Crystal record: ZrSn3Te7S (Pm)

This crystal was built from ZrSn3S8 (P2/m; itself made from SnS2 by substitution) by replacing 87.5% of the S by Te in an ordered pattern.

rev-vdW-DF2: plane-wave DFT (VASP), gave the structure
HSE06+D3(BJ): hybrid DFT (VASP), at the rev-vdW-DF2 geometry
r2SCAN+D3(BJ): meta-GGA DFT (GPAW), at the rev-vdW-DF2 geometry

Computing times, on virtual CPUs of a shared Intel Xeon server
Method | k-points | One run
rev-vdW-DF2 (VASP) | 4×9×4 | not given
r2SCAN+D3(BJ) (GPAW) | 4×9×4 | 7.4 min on 8 CPUs
HSE06+D3(BJ) (VASP) | 4×8×4 | not given
One run is the wall time to compute the 12-atom cell from scratch, at fixed geometry with those k-points, plus any analysis of its bands, orbitals and charges, which differs between methods. HSE06+D3(BJ) (VASP) takes its exact exchange from every second k-point along each axis.

The formation energy's elemental references include the S8 molecule. HSE06+D3(BJ) tends to make a metal's bands too wide and its moments too large, so a GGA is often nearer to measurement. The density of states is a broadened average over interpolated bands, and can be 20% or more from the value at the Fermi level itself.

Monoclinic, Pm (No. 6), with a = 9.142 Å, b = 4.060 Å, c = 10.136 Å, β = 100.3°
Te 1b (0.672, 1/2, 0.5215), 1b (0.330, 1/2, 0.4802), 1a (0.419, 0, 0.7982), 1a (0.051, 0, 0.7349), 1b (0.206, 1/2, 0.0287), 1a (0.945, 0, 0.2779), 1a (0.585, 0, 0.2149)
S 1b (0.773, 1/2, 0.9401)
Zr 1b (0.530, 1/2, 0.0037)
Sn 1a (0.727, 0, 0.7482), 1a (0.262, 0, 0.2489), 1b (0.000, 1/2, 0.5028)

Formation energy (eV/atom): rev-vdW-DF2 gives −0.337
Volume per atom (Å³): rev-vdW-DF2 gives 30.85
Density of states within 0.4 eV of E_F (states/eV per atom): rev-vdW-DF2 gives 0.57, HSE06+D3(BJ) gives 0.39, r2SCAN+D3(BJ) gives 0.49

It has no band gap in rev-vdW-DF2, and the states at the Fermi level are mainly Te p. It has none in HSE06+D3(BJ) either.